Relaxed structures: Zr2TiAu

Biaxial strain was applied to Zr2TiAu in the (100) plane. Positive strain is tensile. The atoms and the rest of the lattice relaxed, so that the only stress is the imposed one.

Zr2TiAu (P4/mmm), relaxed in optB86b-vdW (VASP):
{"group": "P4/mmm", "cell": {"a": 3.159, "c": 7.892}, "sites": [["Au", "1d", 0.5, 0.5, 0.5], ["Ti", "1c", 0.5, 0.5, 0], ["Zr", "2g", 0, 0, 0.2494]]}

Zr2TiAu (P4/mmm), relaxed in r2SCAN-L (VASP):
{"group": "P4/mmm", "cell": {"a": 3.153, "c": 8.109}, "sites": [["Au", "1d", 0.5, 0.5, 0.5], ["Ti", "1c", 0.5, 0.5, 0], ["Zr", "2g", 0, 0, 0.2502]]}

Zr2TiAu (P4/mmm), -1.6% biaxial strain in the (100) plane, relaxed in r2SCAN (our DFT code):
{"group": "Pmmm", "cell": {"a": 3.099, "b": 3.202, "c": 7.952}, "sites": [["Au", "1h", 0.5, 0.5, 0.5], ["Ti", "1f", 0.5, 0.5, 0], ["Zr", "2q", 0, 0, 0.2515]]}

Zr2TiAu (P4/mmm), -1.6% biaxial strain in the (100) plane, relaxed in PBEsol (our DFT code):
{"group": "Pmmm", "cell": {"a": 3.066, "b": 3.17, "c": 7.852}, "sites": [["Au", "1h", 0.5, 0.5, 0.5], ["Ti", "1f", 0.5, 0.5, 0], ["Zr", "2q", 0, 0, 0.25]]}

Zr2TiAu (P4/mmm), -1.6% biaxial strain in the (100) plane, relaxed in optB86b-vdW (VASP):
{"group": "Pmmm", "cell": {"a": 3.113, "b": 3.218, "c": 7.743}, "sites": [["Au", "1h", 0.5, 0.5, 0.5], ["Ti", "1f", 0.5, 0.5, 0], ["Zr", "2q", 0, 0, 0.2484]]}

Zr2TiAu (P4/mmm), -1.6% biaxial strain in the (100) plane, relaxed in r2SCAN-L (VASP):
{"group": "Pmmm", "cell": {"a": 3.102, "b": 3.205, "c": 7.981}, "sites": [["Au", "1h", 0.5, 0.5, 0.5], ["Ti", "1f", 0.5, 0.5, 0], ["Zr", "2q", 0, 0, 0.2496]]}

Zr2TiAu (P4/mmm), -0.8% biaxial strain in the (100) plane, relaxed in r2SCAN (our DFT code):
{"group": "Pmmm", "cell": {"a": 3.124, "b": 3.175, "c": 8.016}, "sites": [["Au", "1h", 0.5, 0.5, 0.5], ["Ti", "1f", 0.5, 0.5, 0], ["Zr", "2q", 0, 0, 0.2519]]}

Zr2TiAu (P4/mmm), -0.8% biaxial strain in the (100) plane, relaxed in PBEsol (our DFT code):
{"group": "Pmmm", "cell": {"a": 3.091, "b": 3.142, "c": 7.915}, "sites": [["Au", "1h", 0.5, 0.5, 0.5], ["Ti", "1f", 0.5, 0.5, 0], ["Zr", "2q", 0, 0, 0.2505]]}

Zr2TiAu (P4/mmm), -0.8% biaxial strain in the (100) plane, relaxed in optB86b-vdW (VASP):
{"group": "Pmmm", "cell": {"a": 3.138, "b": 3.191, "c": 7.805}, "sites": [["Au", "1h", 0.5, 0.5, 0.5], ["Ti", "1f", 0.5, 0.5, 0], ["Zr", "2q", 0, 0, 0.2488]]}

Zr2TiAu (P4/mmm), -0.8% biaxial strain in the (100) plane, relaxed in r2SCAN-L (VASP):
{"group": "Pmmm", "cell": {"a": 3.127, "b": 3.178, "c": 8.046}, "sites": [["Au", "1h", 0.5, 0.5, 0.5], ["Ti", "1f", 0.5, 0.5, 0], ["Zr", "2q", 0, 0, 0.2499]]}

Zr2TiAu (P4/mmm), -0.8% biaxial strain in the (100) plane, relaxed in HSE06 (our DFT code):
{"group": "Pmmm", "cell": {"a": 3.123, "b": 3.172, "c": 8.008}, "sites": [["Au", "1h", 0.5, 0.5, 0.5], ["Ti", "1f", 0.5, 0.5, 0], ["Zr", "2q", 0, 0, 0.2511]]}

Zr2TiAu (P4/mmm), +0.8% biaxial strain in the (100) plane, relaxed in r2SCAN (our DFT code):
{"group": "Pmmm", "cell": {"a": 3.124, "b": 3.174, "c": 8.146}, "sites": [["Au", "1h", 0.5, 0.5, 0.5], ["Ti", "1f", 0.5, 0.5, 0], ["Zr", "2q", 0, 0, 0.2525]]}

Zr2TiAu (P4/mmm), +0.8% biaxial strain in the (100) plane, relaxed in PBEsol (our DFT code):
{"group": "Pmmm", "cell": {"a": 3.09, "b": 3.141, "c": 8.043}, "sites": [["Au", "1h", 0.5, 0.5, 0.5], ["Ti", "1f", 0.5, 0.5, 0], ["Zr", "2q", 0, 0, 0.2513]]}

Zr2TiAu (P4/mmm), +0.8% biaxial strain in the (100) plane, relaxed in optB86b-vdW (VASP):
{"group": "Pmmm", "cell": {"a": 3.137, "b": 3.189, "c": 7.931}, "sites": [["Au", "1h", 0.5, 0.5, 0.5], ["Ti", "1f", 0.5, 0.5, 0], ["Zr", "2q", 0, 0, 0.2497]]}

Zr2TiAu (P4/mmm), +0.8% biaxial strain in the (100) plane, relaxed in r2SCAN-L (VASP):
{"group": "Pmmm", "cell": {"a": 3.128, "b": 3.178, "c": 8.175}, "sites": [["Au", "1h", 0.5, 0.5, 0.5], ["Ti", "1f", 0.5, 0.5, 0], ["Zr", "2q", 0, 0, 0.2503]]}

Zr2TiAu (P4/mmm), +0.8% biaxial strain in the (100) plane, relaxed in HSE06 (our DFT code):
{"group": "Pmmm", "cell": {"a": 3.125, "b": 3.174, "c": 8.138}, "sites": [["Au", "1h", 0.5, 0.5, 0.5], ["Ti", "1f", 0.5, 0.5, 0], ["Zr", "2q", 0, 0, 0.2514]]}

Zr2TiAu (P4/mmm), +1.6% biaxial strain in the (100) plane, relaxed in r2SCAN (our DFT code):
{"group": "Pmmm", "cell": {"a": 3.1, "b": 3.2, "c": 8.21}, "sites": [["Au", "1h", 0.5, 0.5, 0.5], ["Ti", "1f", 0.5, 0.5, 0], ["Zr", "2q", 0, 0, 0.2526]]}

Zr2TiAu (P4/mmm), +1.6% biaxial strain in the (100) plane, relaxed in PBEsol (our DFT code):
{"group": "Pmmm", "cell": {"a": 3.066, "b": 3.166, "c": 8.107}, "sites": [["Au", "1h", 0.5, 0.5, 0.5], ["Ti", "1f", 0.5, 0.5, 0], ["Zr", "2q", 0, 0, 0.2516]]}

Zr2TiAu (P4/mmm), +1.6% biaxial strain in the (100) plane, relaxed in optB86b-vdW (VASP):
{"group": "Pmmm", "cell": {"a": 3.112, "b": 3.214, "c": 7.994}, "sites": [["Au", "1h", 0.5, 0.5, 0.5], ["Ti", "1f", 0.5, 0.5, 0], ["Zr", "2q", 0, 0, 0.2503]]}

Zr2TiAu (P4/mmm), +1.6% biaxial strain in the (100) plane, relaxed in r2SCAN-L (VASP):
{"group": "Pmmm", "cell": {"a": 3.104, "b": 3.203, "c": 8.24}, "sites": [["Au", "1h", 0.5, 0.5, 0.5], ["Ti", "1f", 0.5, 0.5, 0], ["Zr", "2q", 0, 0, 0.2505]]}

Zr2TiAu (P4/mmm), +1.6% biaxial strain in the (100) plane, relaxed in HSE06 (our DFT code):
{"group": "Pmmm", "cell": {"a": 3.103, "b": 3.199, "c": 8.202}, "sites": [["Au", "1h", 0.5, 0.5, 0.5], ["Ti", "1f", 0.5, 0.5, 0], ["Zr", "2q", 0, 0, 0.2516]]}

Zr2TiAu (P4/mmm), +1.6% biaxial strain in the (100) plane, other dimensions held, relaxed in r2SCAN (our DFT code):
{"group": "Pmmm", "cell": {"a": 3.149, "b": 3.2, "c": 8.21}, "sites": [["Au", "1h", 0.5, 0.5, 0.5], ["Ti", "1f", 0.5, 0.5, 0], ["Zr", "2q", 0, 0, 0.2531]]}

Zr2TiAu (P4/mmm), +1.6% biaxial strain in the (100) plane, other dimensions held, relaxed in PBEsol (our DFT code):
{"group": "Pmmm", "cell": {"a": 3.116, "b": 3.166, "c": 8.107}, "sites": [["Au", "1h", 0.5, 0.5, 0.5], ["Ti", "1f", 0.5, 0.5, 0], ["Zr", "2q", 0, 0, 0.2521]]}

Zr2TiAu (P4/mmm), +1.6% biaxial strain in the (100) plane, other dimensions held, relaxed in optB86b-vdW (VASP):
{"group": "Pmmm", "cell": {"a": 3.164, "b": 3.214, "c": 7.994}, "sites": [["Au", "1h", 0.5, 0.5, 0.5], ["Ti", "1f", 0.5, 0.5, 0], ["Zr", "2q", 0, 0, 0.2505]]}

Zr2TiAu (P4/mmm), +1.6% biaxial strain in the (100) plane, other dimensions held, relaxed in r2SCAN-L (VASP):
{"group": "Pmmm", "cell": {"a": 3.152, "b": 3.203, "c": 8.24}, "sites": [["Au", "1h", 0.5, 0.5, 0.5], ["Ti", "1f", 0.5, 0.5, 0], ["Zr", "2q", 0, 0, 0.2507]]}

Zr2TiAu (P4/mmm), +1.6% biaxial strain in the (100) plane, other dimensions held, relaxed in HSE06 (our DFT code):
{"group": "Pmmm", "cell": {"a": 3.149, "b": 3.199, "c": 8.202}, "sites": [["Au", "1h", 0.5, 0.5, 0.5], ["Ti", "1f", 0.5, 0.5, 0], ["Zr", "2q", 0, 0, 0.2519]]}
